Monoclinic IrCo2Ni8 from first principles

The starting structure is a calculated one from the Alexandria database (agm005951807).

PBEsol: plane-wave DFT (VASP), gave the structure
PET-OMat-S: machine-learned potential, relaxed for itself
r2SCAN: meta-GGA DFT (VASP), at the PBEsol geometry

Computing times, on virtual CPUs of a shared Intel Xeon server
Method | k-points | One run
PBEsol (VASP) | 9×6×9 | not given
r2SCAN (VASP) | 9×6×9 | not given
PET-OMat-S | n/a | under 1 s on 1 CPU
PBEsol+DMFT (w2dynamics) | 10×6×10 | 28 min on 16 CPUs
One run is the wall time to compute the 11-atom cell from scratch, at fixed geometry with those k-points, plus any analysis of its bands, orbitals and charges, which differs between methods. DMFT's k-points and times are for primitive cells, which can have fewer atoms, and one run covers its bands and all the iterations of its loop.

The density of states is a broadened average over interpolated bands, and can be 20% or more from the value at the Fermi level itself. The spins were started parallel, and another order may lie lower.

Monoclinic, C2/m (No. 12), with a = 12.679 Å, b = 3.493 Å, c = 5.539 Å, β = 105.0°
Co 4i (0.2737, 0, 0.369)
Ni 4i (0.0934, 0, 0.456), 4i (0.8155, 0, 0.089), 4i (0.6391, 0, 0.189), 4i (0.4514, 0, 0.277)
Ir 2a (0, 0, 0)

Property | PBEsol | PET-OMat-S | r2SCAN
Formation energy (eV/atom) | 0.010 | 0.003 | n/a
Spin moment per atom (μB) | 0.79 | n/a | 0.93
Volume per atom (Å³) | 10.77 | 11.20 | n/a
Bulk modulus (GPa) | n/a | 201 | n/a
Density of states within 0.4 eV of E_F (states/eV per atom) | 1.37 | n/a | 1.01

It has no band gap in PBEsol, and the states at the Fermi level are mainly Ni d. Dynamical mean-field theory (PBEsol+DMFT in w2dynamics; U = 7.3 eV and J = 0.88 eV on Co d; U = 8.5 eV and J = 0.93 eV on Ni d) describes the paramagnet at 600 K. Such results depend on U and J. The paramagnet is a metal whose quasiparticles are damped, so its mass enhancement is rough. It has a mass enhancement of 2.3 and unscreened d moments of up to 1.2 μB.

At 0 K, PET-OMat-S finds no imaginary vibration in a supercell of 22 atoms.